Relaxed structures: MgCu2SiS4

In MgCu2SiS4, one Si atom in 4 was replaced by Be or Ru. All runs used one cell of 32 atoms, in which the atoms and the lattice relaxed.

Be substituting for Si in MgCu2SiS4 (Pmn21), 1 in 4, relaxed in r2SCAN:
32
Lattice="0 6.4283 6.1871 0 -6.4164 6.1748 7.4623 0.0059 6.1809" pbc="T T T"
Cu 1.897 1.148 3.036
Mg 0 -2.271 3.165
S 2.024 -1.031 3.906
S 0 1.962 4.066
Be 0 -4.37 6.202
Cu 1.796 -1.146 6.213
Cu 5.604 -1.07 6.221
Si 0 2.083 6.211
Mg 3.81 2.18 6.264
S 0 -2.35 6.834
S 0 4.135 6.854
S 1.677 -5.369 6.979
S 1.718 1.056 6.971
S 5.785 1.053 6.985
S 3.718 -1.964 7.173
Mg 0 -2.203 9.231
Cu 5.565 1.154 9.217
Si 3.728 -2.051 9.323
Cu 1.838 1.173 9.272
Si 3.735 4.371 9.329
S 3.742 -4.109 9.957
S 3.72 2.313 9.963
S 2.015 -1.028 10.088
S 5.439 -1.025 10.087
S 5.447 5.395 10.094
S 0 1.964 10.285
Cu 1.858 -1.064 12.402
Cu 5.666 -1.14 12.394
Mg 3.652 2.186 12.445
S 5.744 1.062 13.152
S 3.744 -1.958 13.354
Cu 5.625 1.179 15.453

Be substituting for Si in MgCu2SiS4 (Pmn21), 1 in 4, relaxed in PBEsol:
32
Lattice="0 6.3504 6.1436 0 -6.3376 6.1302 7.4493 0.0064 6.1369" pbc="T T T"
Cu 1.89 1.124 3.024
Mg 0 -2.246 3.148
S 2.018 -1.001 3.896
S 0 1.92 4.02
Be 0 -4.319 6.156
Cu 1.803 -1.122 6.163
Cu 5.59 -1.06 6.169
Si 0 2.063 6.168
Mg 3.806 2.149 6.22
S 0 -2.307 6.754
S 0 4.122 6.798
S 1.659 -5.309 6.943
S 1.717 1.03 6.942
S 5.79 1.035 6.95
S 3.713 -1.912 7.104
Mg 0 -2.167 9.152
Cu 5.56 1.131 9.161
Cu 1.834 1.152 9.202
Si 3.72 -2.025 9.257
Si 3.729 4.319 9.264
S 3.734 -4.091 9.871
S 3.715 2.253 9.877
S 2.007 -0.996 10.033
S 5.432 -0.995 10.033
S 5.442 5.348 10.04
S 0 1.911 10.215
Cu 1.86 -1.053 12.306
Cu 5.646 -1.116 12.3
Mg 3.643 2.156 12.357
S 5.733 1.036 13.078
S 3.737 -1.906 13.241
Cu 5.615 1.159 15.339

Be substituting for Si in MgCu2SiS4 (Pmn21), 1 in 4, relaxed in r2SCAN+D3(BJ)-ATM:
32
Lattice="0 6.3984 6.1619 0 -6.3847 6.1477 7.4318 0.0069 6.1548" pbc="T T T"
Cu 1.89 1.142 3.026
Mg 0 -2.259 3.153
S 2.011 -1.022 3.891
S 0 1.953 4.047
Be 0 -4.35 6.175
Cu 1.789 -1.138 6.184
Cu 5.582 -1.066 6.191
Si 0 2.074 6.186
Mg 3.795 2.172 6.238
S 0 -2.34 6.803
S 0 4.118 6.83
S 1.716 1.049 6.943
S 1.671 -5.344 6.95
S 5.761 1.048 6.957
S 3.704 -1.95 7.139
Mg 0 -2.189 9.191
Cu 5.542 1.149 9.181
Cu 1.831 1.166 9.23
Si 3.713 -2.039 9.284
Si 3.719 4.352 9.291
S 3.727 -4.091 9.916
S 3.705 2.3 9.923
S 2.003 -1.018 10.046
S 5.42 -1.015 10.046
S 5.429 5.373 10.053
S 0 1.953 10.243
Cu 1.85 -1.059 12.346
Cu 5.643 -1.131 12.339
Mg 3.637 2.179 12.392
S 5.716 1.056 13.098
S 3.728 -1.943 13.294
Cu 5.6 1.173 15.385

Ru substituting for Si in MgCu2SiS4 (Pmn21), 1 in 4, relaxed in r2SCAN:
32
Lattice="0 6.4098 6.1734 0 -6.4239 6.188 7.5695 -0.007 6.1807" pbc="T T T"
Mg 0 -2.22 3.124
Cu 1.936 1.11 3.077
S 2.059 -1.061 3.904
S 0 1.945 4.056
Cu 1.844 -1.125 6.195
Cu 5.641 -1.13 6.212
Si 0 2.075 6.198
Mg 3.804 2.18 6.239
Ru 0 -4.355 6.255
S 0 4.125 6.818
S 0 -2.21 6.882
S 1.789 -5.448 7.035
S 5.781 0.969 7.028
S 1.728 1.054 6.961
S 3.757 -1.983 7.182
Cu 1.874 1.141 9.236
Mg 0 -2.193 9.338
Si 3.778 -2.08 9.329
Cu 5.633 1.102 9.257
Si 3.791 4.337 9.321
S 3.793 -4.128 9.961
S 3.777 2.289 9.954
S 5.51 -1.068 10.085
S 2.066 -1.042 10.092
S 5.503 5.375 10.085
S 0 1.936 10.184
Cu 1.929 -1.137 12.392
Cu 5.726 -1.132 12.376
Mg 3.765 2.172 12.42
S 5.842 1.047 13.142
S 3.813 -1.99 13.363
Cu 5.696 1.134 15.417

Ru substituting for Si in MgCu2SiS4 (Pmn21), 1 in 4, relaxed in PBEsol:
32
Lattice="0 6.3451 6.1317 0 -6.3612 6.1484 7.539 -0.008 6.1401" pbc="T T T"
Mg 0 -2.21 3.104
Cu 1.927 1.101 3.065
S 2.045 -1.035 3.891
S 0 1.898 4.012
Ru 0 -4.307 6.218
Cu 1.846 -1.114 6.152
Cu 5.621 -1.135 6.168
Si 0 2.05 6.156
Mg 3.801 2.151 6.198
S 0 -2.171 6.817
S 0 4.109 6.759
S 1.726 1.028 6.931
S 1.762 -5.408 7.001
S 5.777 0.945 6.992
S 3.741 -1.938 7.116
Cu 1.874 1.137 9.177
Cu 5.612 1.093 9.205
Mg 0 -2.173 9.272
Si 3.761 -2.054 9.268
Si 3.778 4.299 9.259
S 3.776 -4.113 9.88
S 3.763 2.24 9.872
S 2.052 -1.011 10.039
S 5.494 -1.043 10.031
S 5.487 5.342 10.031
S 0 1.883 10.124
Cu 1.918 -1.144 12.308
Cu 5.693 -1.122 12.292
Mg 3.738 2.143 12.338
S 5.813 1.02 13.071
S 3.798 -1.946 13.256
Cu 5.665 1.129 15.317

Ru substituting for Si in MgCu2SiS4 (Pmn21), 1 in 4, relaxed in r2SCAN+D3(BJ)-ATM:
32
Lattice="0 6.3785 6.1496 0 -6.3931 6.1648 7.5387 -0.0073 6.1572" pbc="T T T"
Mg 0 -2.207 3.112
Cu 1.929 1.105 3.066
S 2.048 -1.054 3.89
S 0 1.934 4.038
Ru 0 -4.331 6.233
Cu 1.839 -1.12 6.169
Cu 5.619 -1.131 6.185
Si 0 2.065 6.174
Mg 3.791 2.166 6.215
S 0 4.109 6.794
S 0 -2.192 6.859
S 1.724 1.048 6.936
S 1.782 -5.425 7.01
S 5.756 0.961 7.002
S 3.741 -1.973 7.152
Cu 1.87 1.137 9.2
Cu 5.61 1.098 9.224
Mg 0 -2.181 9.304
Si 3.762 -2.07 9.293
Si 3.776 4.316 9.286
S 3.777 -4.113 9.925
S 3.762 2.273 9.918
S 5.491 -1.062 10.048
S 5.484 5.351 10.047
S 2.055 -1.034 10.054
S 0 1.926 10.143
Cu 1.92 -1.138 12.342
Cu 5.699 -1.128 12.326
Mg 3.748 2.159 12.372
S 5.814 1.04 13.093
S 3.798 -1.981 13.309
Cu 5.669 1.129 15.357

Ru substituting for Si in MgCu2SiS4 (Pmn21), 1 in 4, relaxed in HSE06:
32
Lattice="0 6.4689 6.2021 0 -6.4795 6.213 7.5996 -0.0053 6.2075" pbc="T T T"
Mg 0 -2.243 3.143
Cu 1.938 1.13 3.098
S 2.07 -1.081 3.899
S 0 1.985 4.095
Cu 1.859 -1.141 6.217
Cu 5.675 -1.148 6.229
Si 0 2.094 6.231
Ru 0 -4.401 6.285
Mg 3.799 2.221 6.269
S 0 -2.273 6.923
S 0 4.134 6.868
S 1.797 -5.471 7.04
S 5.803 1.003 7.035
S 1.726 1.074 6.979
S 3.778 -2.01 7.227
Cu 5.661 1.125 9.306
Cu 1.895 1.153 9.284
Mg 0 -2.223 9.39
Si 3.796 -2.097 9.367
Si 3.804 4.377 9.361
S 3.806 -4.134 10.014
S 3.794 2.341 10.009
S 2.078 -1.066 10.113
S 5.53 -1.087 10.106
S 5.522 5.408 10.107
S 0 1.978 10.256
Cu 1.924 -1.153 12.436
Cu 5.741 -1.146 12.424
Mg 3.8 2.216 12.476
S 5.873 1.069 13.187
S 3.822 -2.015 13.435
Cu 5.704 1.148 15.492
